Relaxed structures: Hf2PtS5Se

A uniaxial stress strained a sheet of Hf2PtS5Se in its plane, at right angles to a shortest lattice vector. Positive strain is tensile. The atoms and the rest of the lattice relaxed, so that the only stress is the imposed one.

A sheet of Hf2PtS5Se, -1% uniaxial strain in its plane, at right angles to a shortest lattice vector, relaxed in PBE (VASP):
9
Lattice="9.0364 -1.8263 0 0 3.6527 0 0 0 16.0759" pbc="T T F"
Se 1.9 0 6.448
S 8.14 0 6.713
S 5.137 1.826 6.73
Hf 3.013 1.826 8.085
Pt 8.973 1.826 8.086
Hf 6.157 0 8.236
S 0.827 1.826 9.412
S 3.931 0 9.567
S 7.105 1.826 9.703

A sheet of Hf2PtS5Se, +1% uniaxial strain in its plane, at right angles to a shortest lattice vector, relaxed in PBE (VASP):
9
Lattice="9.219 -1.8212 0 0 3.6424 0 0 0 16.0759" pbc="T T F"
Se 1.931 0 6.496
S 8.289 0 6.713
S 5.21 1.821 6.732
Hf 3.096 1.821 8.115
Pt 9.147 1.821 8.079
Hf 6.278 0 8.213
S 0.85 1.821 9.384
S 4.042 0 9.578
S 7.249 1.821 9.671

A sheet of Hf2PtS5Se, +2% uniaxial strain in its plane, at right angles to a shortest lattice vector, relaxed in PBE (VASP):
9
Lattice="9.3103 -1.8189 0 0 3.6377 0 0 0 16.0759" pbc="T T F"
Se 1.948 0 6.518
S 8.365 0 6.716
S 5.246 1.819 6.732
Hf 3.135 1.819 8.129
Pt 9.237 1.819 8.076
Hf 6.337 0 8.202
S 0.863 1.819 9.372
S 4.098 0 9.583
S 7.322 1.819 9.653

A sheet of Hf2PtS5Se, +2% uniaxial strain in its plane, at right angles to a shortest lattice vector, other dimensions held, relaxed in PBE (VASP):
9
Lattice="9.3103 -1.8237 0 0 3.6474 0 0 0 16.0759" pbc="T T F"
Se 1.949 0 6.519
S 8.366 0 6.72
S 5.249 1.824 6.735
Hf 3.135 1.824 8.127
Pt 9.238 1.824 8.076
Hf 6.335 0 8.205
S 0.863 1.824 9.369
S 4.095 0 9.58
S 7.322 1.824 9.651
